Computed properties of Ba2Ti2Se3Te3 (P-6m2)

This crystal was modelled from Ba2Zr2Se3Te3 (P-6m2; itself made from BaZrSe3 by substitution) by replacing Zr by Ti.

Method
Structure relaxed by PBE in the program GPAW. Relaxed separately: the machine-learned potential MACE-MPA-0.

Computing times, on virtual CPUs of a shared server
Method | k-points | One run
PBE (GPAW) | 5×5×5 | 2.2 min on 2 CPUs
r2SCAN (VASP) | 5×5×5 | not given
MACE-MPA-0 | n/a | under 1 s on 1 CPU
One run is the wall time to compute the 10-atom cell from scratch, at fixed geometry with those k-points, plus any analysis of its bands, orbitals and charges, which differs between methods.

A machine-learned potential finds that this structure, once disturbed, distorts and gains at least 19 meV per atom. The density of states is a broadened average over interpolated bands, and can be 20% or more from the value at the Fermi level itself.

Structure
The crystal is hexagonal (P-6m2). Its primitive cell in extended XYZ format, in Å:
10
Lattice="7.4062 0 0 -3.7031 6.414 0 0 0 6.249" pbc="T T T"
Se 3.703 4.301 3.124
Se 1.83 1.056 3.124
Se 5.577 1.056 3.124
Ti 0 0 4.585
Ti 0 0 1.664
Te 0 2.237 0
Te 1.766 5.295 0
Te -1.766 5.295 0
Ba 3.703 2.138 0
Ba 0 4.276 3.124

Stability
At 0 K, MACE-MPA-0 finds it unstable, with imaginary vibration at the zone centre (down to 35i cm⁻¹).

Properties
Property | Method and value
Formation energy (eV/atom) | PBE gives −1.264, MACE-MPA-0 gives −1.291
Volume per atom (Å³) | PBE gives 29.69, MACE-MPA-0 gives 29.92
Density of states at E_F (states/eV per atom) | PBE gives 0.42

It has no band gap in PBE, and the states at the Fermi level are mainly Te p and Ti d.